Relaxed structures: InAu3O2

Films of InAu3O2 with (0001) faces were cut to different thicknesses. Each has the bulk's composition, and bare surfaces. Indices refer to the conventional cell of the ordered crystal (R-3m). The in-plane lattice was held at the bulk's, and all atoms relaxed.

InAu3O2 (R-3m), relaxed in PBEsol (VASP):
{"group": "R-3m", "cell": {"a": 6.248, "c": 10.054}, "sites": [["Au", "9e", 0, 0.5, 0], ["In", "3a", 0, 0, 0], ["O", "6c", 0, 0, 0.2406]]}

The (0001) surface of InAu3O2 (R-3m), 6.8 Å film, relaxed in PBEsol (VASP):
12
Lattice="6.248 0 0 -3.124 5.4109 0 0 0 18.3183" pbc="T T F"
O 0 0 6.833
In 3.124 1.804 7.322
Au 0 1.78 7.775
Au -1.583 4.521 7.775
Au 1.583 4.521 7.775
O 0 3.607 8.668
O 3.124 1.804 9.65
Au 1.541 0.89 10.544
Au 4.707 0.89 10.544
Au 3.124 3.631 10.544
In 0 3.607 10.997
O 0 0 11.486

The (0001) surface of InAu3O2 (R-3m), 10.1 Å film, relaxed in PBEsol (VASP):
18
Lattice="6.248 0 0 -3.124 5.4109 0 0 0 21.6951" pbc="T T F"
O 0 0 6.663
In 3.124 1.804 7.542
Au 0 1.78 7.599
Au -1.583 4.521 7.599
Au 1.583 4.521 7.599
O 0 3.607 8.48
O 3.124 1.804 9.897
Au 1.562 0.902 10.848
Au 4.686 0.902 10.848
In 0 3.607 10.848
Au 3.124 3.607 10.848
O 0 0 11.798
O 0 3.607 13.215
Au 3.124 0.024 14.097
Au 1.583 2.694 14.097
Au 4.665 2.694 14.097
In 0 0 14.153
O 3.124 1.804 15.032

The (0001) surface of InAu3O2 (R-3m), 13.5 Å film, relaxed in PBEsol (VASP):
24
Lattice="6.248 0 0 -3.124 5.4109 0 0 0 25.0719" pbc="T T F"
O 0 0 6.814
In 3.124 1.804 7.381
Au 0 1.78 7.751
Au -1.583 4.521 7.751
Au 1.583 4.521 7.751
O 0 3.607 8.631
O 3.124 1.804 9.722
Au 1.555 0.898 10.648
Au 4.693 0.898 10.648
Au 3.124 3.616 10.648
In 0 3.607 11.01
O 0 0 11.602
O 0 3.607 13.47
In 0 0 14.062
Au -1.555 2.71 14.424
Au 1.555 2.71 14.424
Au 0 5.403 14.424
O 3.124 1.804 15.35
O 0 0 16.441
Au 0 1.828 17.32
Au -1.541 4.497 17.32
Au 1.541 4.497 17.32
In 3.124 1.804 17.69
O 0 3.607 18.257
